Relaxed structures: LiScHf2O6

In LiScHf2O6, one Li atom in 4 was replaced by Co or Cd. All runs used one cell of 40 atoms, in which the atoms and the lattice relaxed.

LiScHf2O6 (R3), relaxed in r2SCAN:
{"group": "R3", "cell": {"a": 5.337, "c": 14.325}, "sites": [["Hf", "3a", 0, 0, 0.491], ["Hf", "3a", 0, 0, 0.9902], ["Li", "3a", 0, 0, 0.7146], ["O", "9b", 0.0131, 0.6954, 0.5875], ["O", "9b", 0.0273, 0.3061, 0.0922], ["Sc", "3a", 0, 0, 0.1992]]}

LiScHf2O6 (R3), relaxed in PBEsol:
{"group": "R3", "cell": {"a": 5.325, "c": 14.266}, "sites": [["Hf", "3a", 0, 0, 0.01], ["Hf", "3a", 0, 0, 0.509], ["Li", "3a", 0, 0, 0.2859], ["O", "9b", 0.0288, 0.6788, 0.079], ["O", "9b", 0.055, 0.3613, 0.5744], ["Sc", "3a", 0, 0, 0.8007]]}

Co substituting for Li in LiScHf2O6 (R3), 1 in 4, spin-polarized, relaxed in r2SCAN:
{"group": "R3", "cell": {"a": 10.674, "c": 14.358}, "sites": [["Co", "3a", 0, 0, 0.6913], ["Hf", "3a", 0, 0, 0.4894], ["Hf", "3a", 0, 0, 0.9907], ["Hf", "9b", 0.1652, 0.3337, 0.8255], ["Hf", "9b", 0.1669, 0.3343, 0.3246], ["Li", "9b", 0.0006, 0.5013, 0.7149], ["O", "9b", 0.0143, 0.1748, 0.9219], ["O", "9b", 0.0151, 0.6742, 0.9215], ["O", "9b", 0.0263, 0.8459, 0.4256], ["O", "9b", 0.0272, 0.3456, 0.4266], ["O", "9b", 0.1517, 0.6793, 0.4266], ["O", "9b", 0.1534, 0.1386, 0.0928], ["O", "9b", 0.158, 0.0041, 0.5877], ["O", "9b", 0.1596, 0.486, 0.9214], ["Sc", "3a", 0, 0, 0.1996], ["Sc", "9b", 0.1658, 0.831, 0.5328]]}

Co substituting for Li in LiScHf2O6 (R3), 1 in 4, spin-polarized, relaxed in PBEsol:
{"group": "R3", "cell": {"a": 10.636, "c": 14.299}, "sites": [["Co", "3a", 0, 0, 0.6886], ["Hf", "3a", 0, 0, 0.4889], ["Hf", "3a", 0, 0, 0.9909], ["Hf", "9b", 0.1648, 0.3337, 0.8256], ["Hf", "9b", 0.1677, 0.3358, 0.3246], ["Li", "9b", 0.0005, 0.5011, 0.714], ["O", "9b", 0.0143, 0.1756, 0.9225], ["O", "9b", 0.0154, 0.6748, 0.9216], ["O", "9b", 0.0263, 0.8449, 0.4256], ["O", "9b", 0.0272, 0.3448, 0.4269], ["O", "9b", 0.1533, 0.1385, 0.093], ["O", "9b", 0.154, 0.6788, 0.4264], ["O", "9b", 0.156, 0.0021, 0.5882], ["O", "9b", 0.1594, 0.4859, 0.9216], ["Sc", "3a", 0, 0, 0.2001], ["Sc", "9b", 0.1656, 0.8305, 0.5328]]}

Cd substituting for Li in LiScHf2O6 (R3), 1 in 4, relaxed in r2SCAN:
{"group": "R3", "cell": {"a": 10.772, "c": 14.342}, "sites": [["Cd", "3a", 0, 0, 0.7185], ["Hf", "3a", 0, 0, 0.4898], ["Hf", "3a", 0, 0, 0.9892], ["Hf", "9b", 0.0071, 0.5024, 0.9896], ["Hf", "9b", 0.167, 0.3371, 0.8265], ["Li", "9b", 0.0008, 0.5052, 0.7168], ["O", "9b", 0.013, 0.1716, 0.9173], ["O", "9b", 0.0167, 0.6744, 0.9216], ["O", "9b", 0.0279, 0.8488, 0.4257], ["O", "9b", 0.0292, 0.349, 0.4254], ["O", "9b", 0.1426, 0.68, 0.4259], ["O", "9b", 0.1544, 0.1398, 0.0904], ["O", "9b", 0.1608, 0.0106, 0.5877], ["O", "9b", 0.1632, 0.4872, 0.9211], ["Sc", "3a", 0, 0, 0.1936], ["Sc", "9b", 0.0016, 0.5016, 0.2006]]}

Cd substituting for Li in LiScHf2O6 (R3), 1 in 4, relaxed in PBEsol:
{"group": "R3", "cell": {"a": 10.744, "c": 14.288}, "sites": [["Cd", "3a", 0, 0, 0.7199], ["Hf", "3a", 0, 0, 0.49], ["Hf", "3a", 0, 0, 0.9889], ["Hf", "9b", 0.0067, 0.5019, 0.9892], ["Hf", "9b", 0.1669, 0.3371, 0.8267], ["Li", "9b", 0.0004, 0.5055, 0.7166], ["O", "9b", 0.0128, 0.172, 0.9175], ["O", "9b", 0.0165, 0.6747, 0.9218], ["O", "9b", 0.0284, 0.8489, 0.4257], ["O", "9b", 0.0296, 0.3492, 0.4253], ["O", "9b", 0.1418, 0.6802, 0.4259], ["O", "9b", 0.154, 0.1394, 0.0905], ["O", "9b", 0.161, 0.0103, 0.5871], ["O", "9b", 0.1644, 0.4877, 0.9214], ["Sc", "3a", 0, 0, 0.1936], ["Sc", "9b", 0.0017, 0.5017, 0.2004]]}
